Relaxed structures: AuCuIn4

In AuCuIn4, a fraction x of the Cu atoms was replaced by Ag. Every composition used one cell of 12 atoms with 2 of these sites, and the atoms and the lattice relaxed.

AuCuIn4 (P4/mmm), relaxed in BEEF-vdW (VASP):
{"group": "P4/mmm", "cell": {"a": 4.668, "c": 6.733}, "sites": [["Au", "1d", 0.5, 0.5, 0.5], ["Cu", "1a", 0, 0, 0], ["In", "4i", 0, 0.5, 0.2384]]}

AuCuIn4 (P4/mmm), relaxed in HSE06 (our DFT code):
{"group": "P4/mmm", "cell": {"a": 4.546, "c": 6.519}, "sites": [["Au", "1d", 0.5, 0.5, 0.5], ["Cu", "1a", 0, 0, 0], ["In", "4i", 0, 0.5, 0.2396]]}

AuCuIn4 (P4/mmm), relaxed in BLYP (SIESTA):
{"group": "P4/mmm", "cell": {"a": 4.771, "c": 6.816}, "sites": [["Au", "1d", 0.5, 0.5, 0.5], ["Cu", "1a", 0, 0, 0], ["In", "4i", 0, 0.5, 0.239]]}

Au2CuAgIn8 (I4/mmm), relaxed in PBEsol (our DFT code):
{"group": "I4/mmm", "cell": {"a": 6.455, "c": 13.003}, "sites": [["Ag", "2a", 0, 0, 0], ["Au", "4d", 0, 0.5, 0.25], ["Cu", "2b", 0, 0, 0.5], ["In", "16m", 0.2436, 0.2436, 0.378]]}

Au2CuAgIn8 (I4/mmm), relaxed in BEEF-vdW (VASP):
{"group": "I4/mmm", "cell": {"a": 6.727, "c": 13.522}, "sites": [["Ag", "2a", 0, 0, 0], ["Au", "4d", 0, 0.5, 0.25], ["Cu", "2b", 0, 0, 0.5], ["In", "16m", 0.2431, 0.2431, 0.3775]]}

Au2CuAgIn8 (I4/mmm), relaxed in r2SCAN+SOC (our DFT code):
{"group": "I4/mmm", "cell": {"a": 6.481, "c": 13.047}, "sites": [["Ag", "2a", 0, 0, 0], ["Au", "4d", 0, 0.5, 0.25], ["Cu", "2b", 0, 0, 0.5], ["In", "16m", 0.2434, 0.2434, 0.3776]]}

Au2CuAgIn8 (I4/mmm), relaxed in HSE06 (our DFT code):
{"group": "I4/mmm", "cell": {"a": 6.519, "c": 13.124}, "sites": [["Ag", "2a", 0, 0, 0], ["Au", "4d", 0, 0.5, 0.25], ["Cu", "2b", 0, 0, 0.5], ["In", "16m", 0.2437, 0.2437, 0.3773]]}

Au2CuAgIn8 (I4/mmm), relaxed in BLYP (SIESTA):
{"group": "I4/mmm", "cell": {"a": 6.861, "c": 13.71}, "sites": [["Ag", "2a", 0, 0, 0], ["Au", "4d", 0, 0.5, 0.25], ["Cu", "2b", 0, 0, 0.5], ["In", "16m", 0.2431, 0.2431, 0.3774]]}

AuAgIn4 (P4/mmm), relaxed in BEEF-vdW (VASP):
{"group": "P4/mmm", "cell": {"a": 4.802, "c": 6.896}, "sites": [["Ag", "1a", 0, 0, 0], ["Au", "1d", 0.5, 0.5, 0.5], ["In", "4i", 0, 0.5, 0.252]]}
